Relaxed structures: Co2NiSi6

In Co2NiSi6, one Ni atom in 4 was replaced by Li, Al or Zn. All runs used one cell of 36 atoms, in which the atoms and the lattice relaxed.

Li substituting for Ni in Co2NiSi6 (P-3m1), 1 in 4, relaxed in PBEsol (VASP):
{"group": "P-3m1", "cell": {"a": 7.545, "c": 9.261}, "sites": [["Co", "2d", "1/3", "2/3", 0.3341], ["Co", "6i", 0.1665, 0.3329, 0.6679], ["Li", "1a", 0, 0, 0], ["Ni", "3e", 0, 0.5, 0], ["Si", "2c", 0, 0, 0.2602], ["Si", "2d", "1/3", "2/3", 0.089], ["Si", "2d", "1/3", "2/3", 0.5823], ["Si", "6i", 0.0007, 0.5004, 0.2562], ["Si", "6i", 0.167, 0.3339, 0.4192], ["Si", "6i", 0.1692, 0.3385, 0.9114]]}

Al substituting for Ni in Co2NiSi6 (P-3m1), 1 in 4, relaxed in PBEsol (VASP):
{"group": "P-3m1", "cell": {"a": 7.595, "c": 9.313}, "sites": [["Al", "1a", 0, 0, 0], ["Co", "2d", "1/3", "2/3", 0.3334], ["Co", "6i", 0.1673, 0.3346, 0.6655], ["Ni", "3e", 0, 0.5, 0], ["Si", "2c", 0, 0, 0.2704], ["Si", "2d", "1/3", "2/3", 0.0906], ["Si", "2d", "1/3", "2/3", 0.5807], ["Si", "6i", 0.0019, 0.5009, 0.2586], ["Si", "6i", 0.1677, 0.3353, 0.4184], ["Si", "6i", 0.1764, 0.3528, 0.9067]]}

Zn substituting for Ni in Co2NiSi6 (P-3m1), 1 in 4, relaxed in PBEsol (VASP):
{"group": "P-3m1", "cell": {"a": 7.57, "c": 9.292}, "sites": [["Co", "2d", "1/3", "2/3", 0.3334], ["Co", "6i", 0.1668, 0.3335, 0.6667], ["Ni", "3e", 0, 0.5, 0], ["Si", "2c", 0, 0, 0.2675], ["Si", "2d", "1/3", "2/3", 0.0903], ["Si", "2d", "1/3", "2/3", 0.5815], ["Si", "6i", 0.0015, 0.5008, 0.2582], ["Si", "6i", 0.1675, 0.3349, 0.4188], ["Si", "6i", 0.1739, 0.3479, 0.908], ["Zn", "1a", 0, 0, 0]]}
